Relaxed structures: BaCaAu2Ag2

Hydrostatic pressure was applied to BaCaAu2Ag2. The atoms and the lattice relaxed at each pressure.

BaCaAu2Ag2 (P-3m1), relaxed in MS-B86bl (VASP):
{"group": "P-3m1", "cell": {"a": 4.792, "c": 7.878}, "sites": [["Ag", "2d", "1/3", "2/3", 0.3002], ["Au", "2d", "1/3", "2/3", 0.7084], ["Ba", "1a", 0, 0, 0], ["Ca", "1b", 0, 0, 0.5]]}

BaCaAu2Ag2 (P-3m1), relaxed in HSE06 (our DFT code):
{"group": "P-3m1", "cell": {"a": 4.818, "c": 7.902}, "sites": [["Ag", "2d", "1/3", "2/3", 0.2983], ["Au", "2d", "1/3", "2/3", 0.7099], ["Ba", "1a", 0, 0, 0], ["Ca", "1b", 0, 0, 0.5]]}

BaCaAu2Ag2 (P-3m1), relaxed in LDA (SIESTA):
{"group": "P-3m1", "cell": {"a": 4.69, "c": 7.434}, "sites": [["Ag", "2d", "1/3", "2/3", 0.3046], ["Au", "2d", "1/3", "2/3", 0.7056], ["Ba", "1a", 0, 0, 0], ["Ca", "1b", 0, 0, 0.5]]}

BaCaAu2Ag2 (P-3m1), at 2 GPa, relaxed in r2SCAN (our DFT code):
{"group": "P-3m1", "cell": {"a": 4.751, "c": 7.605}, "sites": [["Ag", "2d", "1/3", "2/3", 0.2999], ["Au", "2d", "1/3", "2/3", 0.7094], ["Ba", "1a", 0, 0, 0], ["Ca", "1b", 0, 0, 0.5]]}

BaCaAu2Ag2 (P-3m1), at 2 GPa, relaxed in PBEsol (our DFT code):
{"group": "P-3m1", "cell": {"a": 4.711, "c": 7.446}, "sites": [["Ag", "2d", "1/3", "2/3", 0.2999], ["Au", "2d", "1/3", "2/3", 0.7098], ["Ba", "1a", 0, 0, 0], ["Ca", "1b", 0, 0, 0.5]]}

BaCaAu2Ag2 (P-3m1), at 2 GPa, relaxed in MS-B86bl (VASP):
{"group": "P-3m1", "cell": {"a": 4.755, "c": 7.684}, "sites": [["Ag", "2d", "1/3", "2/3", 0.2988], ["Au", "2d", "1/3", "2/3", 0.71], ["Ba", "1a", 0, 0, 0], ["Ca", "1b", 0, 0, 0.5]]}

BaCaAu2Ag2 (P-3m1), at 2 GPa, relaxed in HSE06 (our DFT code):
{"group": "P-3m1", "cell": {"a": 4.778, "c": 7.698}, "sites": [["Ag", "2d", "1/3", "2/3", 0.2976], ["Au", "2d", "1/3", "2/3", 0.7112], ["Ba", "1a", 0, 0, 0], ["Ca", "1b", 0, 0, 0.5]]}

BaCaAu2Ag2 (P-3m1), at 2 GPa, relaxed in LDA (SIESTA):
{"group": "P-3m1", "cell": {"a": 4.663, "c": 7.314}, "sites": [["Ag", "2d", "1/3", "2/3", 0.303], ["Au", "2d", "1/3", "2/3", 0.7075], ["Ba", "1a", 0, 0, 0], ["Ca", "1b", 0, 0, 0.5]]}

BaCaAu2Ag2 (P-3m1), at 4 GPa, relaxed in r2SCAN (our DFT code):
{"group": "P-3m1", "cell": {"a": 4.721, "c": 7.456}, "sites": [["Ag", "2d", "1/3", "2/3", 0.2984], ["Au", "2d", "1/3", "2/3", 0.711], ["Ba", "1a", 0, 0, 0], ["Ca", "1b", 0, 0, 0.5]]}

BaCaAu2Ag2 (P-3m1), at 4 GPa, relaxed in PBEsol (our DFT code):
{"group": "P-3m1", "cell": {"a": 4.684, "c": 7.295}, "sites": [["Ag", "2d", "1/3", "2/3", 0.2978], ["Au", "2d", "1/3", "2/3", 0.7118], ["Ba", "1a", 0, 0, 0], ["Ca", "1b", 0, 0, 0.5]]}

BaCaAu2Ag2 (P-3m1), at 4 GPa, relaxed in MS-B86bl (VASP):
{"group": "P-3m1", "cell": {"a": 4.723, "c": 7.519}, "sites": [["Ag", "2d", "1/3", "2/3", 0.2977], ["Au", "2d", "1/3", "2/3", 0.7113], ["Ba", "1a", 0, 0, 0], ["Ca", "1b", 0, 0, 0.5]]}

BaCaAu2Ag2 (P-3m1), at 4 GPa, relaxed in HSE06 (our DFT code):
{"group": "P-3m1", "cell": {"a": 4.747, "c": 7.52}, "sites": [["Ag", "2d", "1/3", "2/3", 0.2967], ["Au", "2d", "1/3", "2/3", 0.7126], ["Ba", "1a", 0, 0, 0], ["Ca", "1b", 0, 0, 0.5]]}

BaCaAu2Ag2 (P-3m1), at 4 GPa, relaxed in LDA (SIESTA):
{"group": "P-3m1", "cell": {"a": 4.641, "c": 7.188}, "sites": [["Ag", "2d", "1/3", "2/3", 0.3015], ["Au", "2d", "1/3", "2/3", 0.7094], ["Ba", "1a", 0, 0, 0], ["Ca", "1b", 0, 0, 0.5]]}

BaCaAu2Ag2 (P-3m1), at 8 GPa, relaxed in r2SCAN (our DFT code):
{"group": "P-3m1", "cell": {"a": 4.676, "c": 7.192}, "sites": [["Ag", "2d", "1/3", "2/3", 0.295], ["Au", "2d", "1/3", "2/3", 0.7139], ["Ba", "1a", 0, 0, 0], ["Ca", "1b", 0, 0, 0.5]]}

BaCaAu2Ag2 (P-3m1), at 8 GPa, relaxed in PBEsol (our DFT code):
{"group": "P-3m1", "cell": {"a": 4.646, "c": 7.016}, "sites": [["Ag", "2d", "1/3", "2/3", 0.2935], ["Au", "2d", "1/3", "2/3", 0.7156], ["Ba", "1a", 0, 0, 0], ["Ca", "1b", 0, 0, 0.5]]}

BaCaAu2Ag2 (P-3m1), at 8 GPa, relaxed in MS-B86bl (VASP):
{"group": "P-3m1", "cell": {"a": 4.676, "c": 7.228}, "sites": [["Ag", "2d", "1/3", "2/3", 0.2948], ["Au", "2d", "1/3", "2/3", 0.7144], ["Ba", "1a", 0, 0, 0], ["Ca", "1b", 0, 0, 0.5]]}

BaCaAu2Ag2 (P-3m1), at 8 GPa, relaxed in HSE06 (our DFT code):
{"group": "P-3m1", "cell": {"a": 4.697, "c": 7.227}, "sites": [["Ag", "2d", "1/3", "2/3", 0.2938], ["Au", "2d", "1/3", "2/3", 0.7153], ["Ba", "1a", 0, 0, 0], ["Ca", "1b", 0, 0, 0.5]]}

BaCaAu2Ag2 (P-3m1), at 8 GPa, relaxed in LDA (SIESTA):
{"group": "P-3m1", "cell": {"a": 4.611, "c": 6.929}, "sites": [["Ag", "2d", "1/3", "2/3", 0.2993], ["Au", "2d", "1/3", "2/3", 0.7152], ["Ba", "1a", 0, 0, 0], ["Ca", "1b", 0, 0, 0.5]]}
